Computed properties of CuInBr4 (P2/m)

CuInBr4 was modelled from CuInI4 (P2/m; itself made from PbI2 by substitution) by replacing I by Br.

Structure relaxed by PBE+D3(BJ) in our DFT code. Also run on that structure: the hybrid HSE03 (our DFT code). Relaxed separately: the machine-learned potential PET-OMAD-S+D3(BJ).

Computing times, on virtual CPUs of a shared Intel Xeon (Granite Rapids) server
Method | k-points | One run
PBE+D3(BJ) (our DFT code) | 4×7×4 | 70 s on 1 CPU
r2SCAN+D4 (our DFT code) | 4×7×4 | 52 s on 1 CPU
HSE03 (our DFT code) | 2×4×2 | 3.4 min on 1 CPU
PET-OMAD-S+D3(BJ) | n/a | under 1 s on 1 CPU
One run is the wall time to compute the 6-atom cell from scratch, at fixed geometry with those k-points, plus any analysis of its bands, orbitals and charges, which differs between methods.

A machine-learned potential finds that this structure, once disturbed, distorts and gains at least 22 meV per atom. The formation energy's elemental references include the Br2 molecule.

The crystal is monoclinic (P2/m). Its primitive cell in POSCAR format:
CuInBr4
1.0
6.1551 0 0.0246
0 3.8894 0
0.0247 0 6.6619
Cu In Br
1 1 4
Direct
0 0.5 0.5
0 0 0
0.2566 0.5 0.8264
0.7647 0 0.668
0.2353 0 0.332
0.7434 0.5 0.1736

In has 6 Br at 2.65 to 2.75 Å; Cu has 6 Br at 2.67 to 2.70 Å.

Property | PBE+D3(BJ) | HSE03 | PET-OMAD-S+D3(BJ)
Band gap (eV) | 0.36 | 1.51 | n/a
Formation energy (eV/atom) | −0.776 | n/a | −0.801
Volume per atom (Å³) | 26.58 | n/a | 24.25
Harmonic-mean electron mass (m_e) | 0.427 | n/a | n/a
Highest TO phonon at Γ (cm⁻¹) | 200 | n/a | 206

In PBE+D3(BJ) the gap is direct; the valence edge is mainly Cu d and Br p; the conduction edge is mainly Br p and In s.

At 0 K, PBE+D3(BJ) finds almost no stiffness against one strain, though local-orbital LDA in the program CP2K finds no imaginary vibration at the zone centre.